Relaxed structures: YIn7

One point defect at a time was put into YIn7: In-on-Y antisite; In vacancy (next to 10 In and 2 Y); O interstitial. The perfect cell has 32 atoms. Its lattice was held, and the atoms relaxed.

A neutral In-on-Y antisite in YIn7 (Fm-3m), 32-atom cell, relaxed in r2SCAN:
{"group": "Pm-3m", "cell": {"a": 9.362}, "sites": [["In", "1a", 0, 0, 0], ["In", "1b", 0.5, 0.5, 0.5], ["In", "3d", 0, 0, 0.5], ["In", "12i", 0, 0.2498, 0.2498], ["In", "12j", 0.2525, 0.2525, 0.5], ["Y", "3c", 0, 0.5, 0.5]]}

A neutral In-on-Y antisite in YIn7 (Fm-3m), 32-atom cell, relaxed in PBEsol:
{"group": "Pm-3m", "cell": {"a": 9.265}, "sites": [["In", "1a", 0, 0, 0], ["In", "1b", 0.5, 0.5, 0.5], ["In", "3d", 0, 0, 0.5], ["In", "12i", 0, 0.2502, 0.2502], ["In", "12j", 0.2521, 0.2521, 0.5], ["Y", "3c", 0, 0.5, 0.5]]}

A neutral In vacancy (next to 10 In and 2 Y) in YIn7 (Fm-3m), 32-atom cell, relaxed in r2SCAN:
{"group": "Cmmm", "cell": {"a": 13.239, "b": 13.239, "c": 9.362}, "sites": [["In", "2a", 0, 0, 0], ["In", "2c", 0, 0.5, 0.5], ["In", "2d", 0, 0, 0.5], ["In", "4e", 0.25, 0.25, 0], ["In", "4f", 0.25, 0.25, 0.5], ["In", "4g", 0.2091, 0.5, 0], ["In", "4j", 0, 0.2356, 0.5], ["In", "16r", 0.1185, 0.3732, 0.2543], ["In", "16r", 0.1302, 0.1205, 0.242], ["Y", "4h", 0.2492, 0.5, 0.5], ["Y", "4i", 0, 0.2469, 0]]}

A neutral In vacancy (next to 10 In and 2 Y) in YIn7 (Fm-3m), 32-atom cell, relaxed in PBEsol:
{"group": "Cmmm", "cell": {"a": 13.102, "b": 13.102, "c": 9.265}, "sites": [["In", "2a", 0, 0, 0], ["In", "2c", 0, 0.5, 0.5], ["In", "2d", 0, 0, 0.5], ["In", "4e", 0.25, 0.25, 0], ["In", "4f", 0.25, 0.25, 0.5], ["In", "4g", 0.2275, 0.5, 0], ["In", "4j", 0, 0.2431, 0.5], ["In", "16r", 0.1195, 0.3756, 0.2493], ["In", "16r", 0.1283, 0.1227, 0.2463], ["Y", "4h", 0.249, 0.5, 0.5], ["Y", "4i", 0, 0.2465, 0]]}

A neutral O interstitial in YIn7 (Fm-3m), 32-atom cell, relaxed in r2SCAN:
33
Lattice="-9.3617 0 0 0 0 9.3617 0 9.3617 0" pbc="T T T"
In -4.784 9.257 -0.001
In -0.156 4.523 0.087
In -7.045 4.618 2.211
In -0.062 6.996 2.211
In -4.693 2.343 2.268
In -4.695 6.95 2.312
In -7.091 9.347 2.311
In -2.339 9.349 2.268
In -0.034 2.258 2.352
In -2.424 4.648 2.352
In -7.128 6.913 4.458
Y -4.666 0.016 4.594
In -7.092 2.298 4.624
In -2.338 2.341 4.622
Y -9.36 4.684 4.583
In -2.383 6.952 4.624
In -4.784 4.61 4.716
In -0.068 9.258 4.713
O -5.913 8.132 5.84
In -4.696 2.298 7.021
In -0.063 2.4 6.975
In -2.282 4.619 6.976
In -7.089 4.674 7.017
In -0.007 6.955 7.017
In -2.382 9.348 7.02
In -7.129 0.152 7.058
In -4.529 6.915 7.057
Y -9.36 0.027 9.289
In -2.423 2.258 9.324
Y -4.654 4.684 9.288
In -7.088 6.955 9.298
In -7.046 2.399 9.353
In -2.281 6.995 9.353

A neutral O interstitial in YIn7 (Fm-3m), 32-atom cell, relaxed in PBEsol:
33
Lattice="-9.2648 0 0 0 0 9.2648 0 9.2648 0" pbc="T T T"
In -6.981 2.349 0.005
In -0.092 4.54 0.021
In -2.283 6.916 0.005
In -6.981 4.558 2.213
In -0.075 6.917 2.213
In -4.649 2.304 2.258
In -0.043 2.261 2.301
In -2.371 4.59 2.301
In -4.658 6.898 2.273
In -7 9.24 2.273
In -2.328 9.248 2.258
In -7.085 6.813 4.425
Y -4.631 0.001 4.561
In -7 2.289 4.588
In -2.329 2.305 4.579
In -4.689 4.596 4.616
Y -0.022 4.61 4.557
In -2.344 6.897 4.588
In -0.038 9.209 4.618
O -5.866 8.03 5.796
In -4.658 2.289 6.929
In -0.075 2.349 6.91
In -6.997 4.609 6.928
In -2.283 4.557 6.911
In -0.024 6.9 6.927
In -2.344 9.239 6.93
In -7.084 0.138 7.014
In -4.495 6.812 7.015
Y -0.022 0.006 9.216
In -2.371 2.261 9.238
Y -4.627 4.61 9.217
In -6.998 6.9 9.218
In -4.687 9.21 9.231
